Relaxed structures: Cd4STe3

One point defect at a time was put into Cd4STe3: Cd vacancy (next to 2 S and 2 Te); S-on-Te antisite (site 1 of 2). The perfect cell has 32 atoms. Its lattice was held, and the atoms relaxed.

Cd4STe3 (P-4m2), relaxed in r2SCAN:
{"group": "P-4m2", "cell": {"a": 4.533, "c": 12.662}, "sites": [["Cd", "2g", 0, 0.5, 0.3667], ["Cd", "2g", 0, 0.5, 0.8982], ["S", "1b", 0.5, 0.5, 0], ["Te", "1c", 0.5, 0.5, 0.5], ["Te", "2e", 0, 0, 0.2341]]}

Cd4STe3 (P-4m2), relaxed in PBEsol:
{"group": "P-4m2", "cell": {"a": 4.485, "c": 12.55}, "sites": [["Cd", "2g", 0, 0.5, 0.3669], ["Cd", "2g", 0, 0.5, 0.898], ["S", "1b", 0.5, 0.5, 0], ["Te", "1c", 0.5, 0.5, 0.5], ["Te", "2e", 0, 0, 0.2344]]}

Cd4STe3 (P-4m2), relaxed in r2SCAN+D4:
{"group": "P-4m2", "cell": {"a": 4.516, "c": 12.598}, "sites": [["Cd", "2g", 0, 0.5, 0.3666], ["Cd", "2g", 0, 0.5, 0.8985], ["S", "1b", 0.5, 0.5, 0], ["Te", "1c", 0.5, 0.5, 0.5], ["Te", "2e", 0, 0, 0.2339]]}

A neutral Cd vacancy (next to 2 S and 2 Te) in Cd4STe3 (P-4m2), 32-atom cell, relaxed in r2SCAN:
{"group": "Imm2", "cell": {"a": 9.067, "b": 9.067, "c": 25.324}, "sites": [["Cd", "2a", 0, 0, 0.1986], ["Cd", "2a", 0, 0, 0.4337], ["Cd", "2a", 0, 0, 0.9341], ["Cd", "2b", 0, 0.5, 0.1952], ["Cd", "2b", 0, 0.5, 0.4325], ["Cd", "2b", 0, 0.5, 0.7029], ["Cd", "2b", 0, 0.5, 0.9316], ["Cd", "8e", 0.2418, 0.2494, 0.7973], ["Cd", "8e", 0.2499, 0.2392, 0.5697], ["S", "4d", 0, 0.2507, 0.2496], ["S", "4d", 0, 0.2534, 0.7472], ["Te", "4c", 0.2273, 0, 0.6389], ["Te", "4c", 0.2481, 0, 0.3665], ["Te", "4c", 0.2486, 0.5, 0.6317], ["Te", "4c", 0.2489, 0, 0.8667], ["Te", "4d", 0, 0.2508, 0.5007], ["Te", "4d", 0, 0.253, 0.0012]]}

A neutral Cd vacancy (next to 2 S and 2 Te) in Cd4STe3 (P-4m2), 32-atom cell, relaxed in PBEsol:
{"group": "Imm2", "cell": {"a": 8.97, "b": 8.97, "c": 25.1}, "sites": [["Cd", "2a", 0, 0, 0.1983], ["Cd", "2a", 0, 0, 0.4336], ["Cd", "2a", 0, 0, 0.9347], ["Cd", "2b", 0, 0.5, 0.194], ["Cd", "2b", 0, 0.5, 0.4325], ["Cd", "2b", 0, 0.5, 0.703], ["Cd", "2b", 0, 0.5, 0.9318], ["Cd", "8e", 0.2414, 0.2495, 0.7971], ["Cd", "8e", 0.2494, 0.2374, 0.57], ["S", "4d", 0, 0.2508, 0.746], ["S", "4d", 0, 0.251, 0.2493], ["Te", "4c", 0.2215, 0, 0.6402], ["Te", "4c", 0.2479, 0.5, 0.6313], ["Te", "4c", 0.2484, 0, 0.8668], ["Te", "4c", 0.2485, 0, 0.3663], ["Te", "4d", 0, 0.2507, 0.5007], ["Te", "4d", 0, 0.2536, 0.0016]]}

A neutral Cd vacancy (next to 2 S and 2 Te) in Cd4STe3 (P-4m2), 32-atom cell, relaxed in r2SCAN+D4:
{"group": "Imm2", "cell": {"a": 9.033, "b": 9.033, "c": 25.196}, "sites": [["Cd", "2a", 0, 0, 0.1948], ["Cd", "2a", 0, 0, 0.4324], ["Cd", "2a", 0, 0, 0.703], ["Cd", "2a", 0, 0, 0.9315], ["Cd", "2b", 0, 0.5, 0.1986], ["Cd", "2b", 0, 0.5, 0.4332], ["Cd", "2b", 0, 0.5, 0.9348], ["Cd", "8e", 0.2414, 0.2514, 0.7969], ["Cd", "8e", 0.2493, 0.2621, 0.5701], ["S", "4d", 0, 0.2487, 0.7463], ["S", "4d", 0, 0.249, 0.2495], ["Te", "4c", 0.2242, 0.5, 0.6401], ["Te", "4c", 0.2484, 0.5, 0.8667], ["Te", "4c", 0.2485, 0, 0.6316], ["Te", "4c", 0.2485, 0.5, 0.3659], ["Te", "4d", 0, 0.2462, 0.0016], ["Te", "4d", 0, 0.2496, 0.5006]]}

A neutral S-on-Te antisite (site 1 of 2) in Cd4STe3 (P-4m2), 32-atom cell, relaxed in r2SCAN:
32
Lattice="0 9.0668 0 -9.0668 0 0 4.5334 4.5334 12.6622" pbc="T T T"
S -6.838 2.225 0.053
S -2.229 2.225 0.053
S -6.838 6.842 0.053
S -2.229 6.842 0.053
Cd -6.823 4.533 1.293
Cd -2.244 4.533 1.293
Cd -6.941 9.067 1.434
Cd -2.126 9.067 1.434
S 0 9.067 2.943
Te -4.533 4.533 2.96
Te 0 4.533 2.994
Te -4.533 9.067 2.957
Cd 0 2.09 4.484
Cd 0 6.977 4.484
Cd -4.533 2.259 4.657
Cd -4.533 6.808 4.657
Te -2.216 6.84 6.28
Te 2.216 6.84 6.28
Te -2.216 11.294 6.28
Te 2.216 11.294 6.28
Cd -2.223 4.533 7.941
Cd 2.223 4.533 7.941
Cd -2.243 9.067 8.043
Cd 2.243 9.067 8.043
Te -4.533 4.533 9.601
Te 0 4.533 9.697
Te -4.533 9.067 9.702
Te 0 9.067 9.789
Cd -4.533 6.767 11.349
Cd -4.533 11.366 11.349
Cd 0 6.756 11.447
Cd 0 11.378 11.447

A neutral S-on-Te antisite (site 1 of 2) in Cd4STe3 (P-4m2), 32-atom cell, relaxed in PBEsol:
32
Lattice="0 8.9701 0 -8.9701 0 0 4.4851 4.4851 12.55" pbc="T T T"
S -6.764 2.203 0.052
S -2.206 2.203 0.052
S -6.764 6.767 0.052
S -2.206 6.767 0.052
Cd -6.75 4.485 1.286
Cd -2.22 4.485 1.286
Cd -6.865 8.97 1.424
Cd -2.105 8.97 1.424
Te -4.485 4.485 2.941
Te -4.485 8.97 2.936
S 0 8.97 2.918
Te 0 4.485 2.975
Cd 0 2.065 4.445
Cd 0 6.905 4.445
Cd -4.485 2.235 4.62
Cd -4.485 6.735 4.62
Te -2.191 6.767 6.225
Te 2.191 6.767 6.225
Te -2.191 11.173 6.225
Te 2.191 11.173 6.225
Cd -2.199 4.485 7.868
Cd 2.199 4.485 7.868
Cd -2.22 8.97 7.97
Cd 2.22 8.97 7.97
Te -4.485 4.485 9.51
Te 0 4.485 9.607
Te -4.485 8.97 9.612
Te 0 8.97 9.697
Cd -4.485 6.695 11.246
Cd -4.485 11.245 11.246
Cd 0 6.685 11.34
Cd 0 11.255 11.34

A neutral S-on-Te antisite (site 1 of 2) in Cd4STe3 (P-4m2), 32-atom cell, relaxed in r2SCAN+D4:
32
Lattice="0 9.0326 0 -9.0326 0 0 4.5163 4.5163 12.5982" pbc="T T T"
S -6.813 2.216 0.053
S -2.219 2.216 0.053
S -6.813 6.817 0.053
S -2.219 6.817 0.053
Cd -6.798 4.516 1.282
Cd -2.234 4.516 1.282
Cd -6.916 9.033 1.427
Cd -2.117 9.033 1.427
Te -4.516 4.516 2.942
Te -4.516 9.033 2.939
S 0 9.033 2.926
Te 0 4.516 2.979
Cd 0 2.081 4.459
Cd 0 6.951 4.459
Cd -4.516 2.251 4.633
Cd -4.516 6.782 4.633
Te -2.206 6.815 6.248
Te 2.206 6.815 6.248
Te -2.206 11.25 6.248
Te 2.206 11.25 6.248
Cd -2.213 4.516 7.899
Cd 2.213 4.516 7.899
Cd -2.232 9.033 8.006
Cd 2.232 9.033 8.006
Te -4.516 4.516 9.549
Te 0 4.516 9.65
Te -4.516 9.033 9.655
Te 0 9.033 9.747
Cd -4.516 6.74 11.292
Cd -4.516 11.326 11.292
Cd 0 6.728 11.395
Cd 0 11.337 11.395
